Relaxed structures: SrNbIr2Al

In SrNbIr2Al, one Nb atom in 5 was replaced by Zr or W. All runs used one cell of 25 atoms, in which the atoms and the lattice relaxed.

SrNbIr2Al (I-4m2), relaxed in SG4 (VASP):
{"group": "I-4m2", "cell": {"a": 4.224, "c": 11.02}, "sites": [["Al", "2c", 0, 0.5, 0.25], ["Ir", "4e", 0, 0, 0.3826], ["Nb", "2d", 0, 0.5, 0.75], ["Sr", "2a", 0, 0, 0]]}

Zr substituting for Nb in SrNbIr2Al (I-4m2), 1 in 5, relaxed in r2SCAN (VASP):
{"group": "I-4", "cell": {"a": 9.529, "c": 11.161}, "sites": [["Al", "2c", 0, 0.5, 0.25], ["Al", "8g", 0.1003, 0.199, 0.7493], ["Ir", "4e", 0, 0, 0.3825], ["Ir", "8g", 0.1002, 0.7001, 0.1202], ["Ir", "8g", 0.1023, 0.706, 0.8845], ["Nb", "8g", 0.0998, 0.1994, 0.2509], ["Sr", "2a", 0, 0, 0], ["Sr", "8g", 0.0998, 0.6997, 0.499], ["Zr", "2d", 0, 0.5, 0.75]]}

Zr substituting for Nb in SrNbIr2Al (I-4m2), 1 in 5, relaxed in PBEsol (GPAW):
{"group": "I-4", "cell": {"a": 9.463, "c": 11.074}, "sites": [["Al", "2c", 0, 0.5, 0.25], ["Al", "8g", 0.1002, 0.1992, 0.7492], ["Ir", "4e", 0, 0, 0.3833], ["Ir", "8g", 0.1003, 0.7002, 0.1193], ["Ir", "8g", 0.1023, 0.7059, 0.8852], ["Nb", "8g", 0.0997, 0.1995, 0.2509], ["Sr", "2a", 0, 0, 0], ["Sr", "8g", 0.0997, 0.6995, 0.499], ["Zr", "2d", 0, 0.5, 0.75]]}

Zr substituting for Nb in SrNbIr2Al (I-4m2), 1 in 5, relaxed in SG4 (VASP):
{"group": "I-4", "cell": {"a": 9.453, "c": 11.098}, "sites": [["Al", "2c", 0, 0.5, 0.25], ["Al", "8g", 0.1003, 0.1991, 0.7492], ["Ir", "4e", 0, 0, 0.3836], ["Ir", "8g", 0.1003, 0.7002, 0.119], ["Ir", "8g", 0.1024, 0.7061, 0.8854], ["Nb", "8g", 0.0996, 0.1995, 0.251], ["Sr", "2a", 0, 0, 0], ["Sr", "8g", 0.0997, 0.6995, 0.4991], ["Zr", "2d", 0, 0.5, 0.75]]}

W substituting for Nb in SrNbIr2Al (I-4m2), 1 in 5, relaxed in r2SCAN (VASP):
{"group": "I-4", "cell": {"a": 9.543, "c": 10.973}, "sites": [["Al", "2c", 0, 0.5, 0.25], ["Al", "8g", 0.1, 0.1997, 0.7512], ["Ir", "4e", 0, 0, 0.3802], ["Ir", "8g", 0.0994, 0.6964, 0.8783], ["Ir", "8g", 0.1003, 0.6999, 0.116], ["Nb", "8g", 0.0988, 0.2019, 0.2485], ["Sr", "2a", 0, 0, 0], ["Sr", "8g", 0.1, 0.7004, 0.5013], ["W", "2d", 0, 0.5, 0.75]]}

W substituting for Nb in SrNbIr2Al (I-4m2), 1 in 5, relaxed in PBEsol (GPAW):
{"group": "I-4", "cell": {"a": 9.481, "c": 10.888}, "sites": [["Al", "2c", 0, 0.5, 0.25], ["Al", "8g", 0.1001, 0.1996, 0.7511], ["Ir", "4e", 0, 0, 0.3812], ["Ir", "8g", 0.0993, 0.6964, 0.8795], ["Ir", "8g", 0.1002, 0.7, 0.1154], ["Nb", "8g", 0.0992, 0.2016, 0.2487], ["Sr", "2a", 0, 0, 0], ["Sr", "8g", 0.1001, 0.7005, 0.5011], ["W", "2d", 0, 0.5, 0.75]]}

W substituting for Nb in SrNbIr2Al (I-4m2), 1 in 5, relaxed in SG4 (VASP):
{"group": "I-4", "cell": {"a": 9.466, "c": 10.921}, "sites": [["Al", "2c", 0, 0.5, 0.25], ["Al", "8g", 0.1, 0.1997, 0.7511], ["Ir", "4e", 0, 0, 0.3815], ["Ir", "8g", 0.0993, 0.6964, 0.8798], ["Ir", "8g", 0.1002, 0.6999, 0.1152], ["Nb", "8g", 0.0992, 0.2016, 0.2486], ["Sr", "2a", 0, 0, 0], ["Sr", "8g", 0.1001, 0.7005, 0.5011], ["W", "2d", 0, 0.5, 0.75]]}
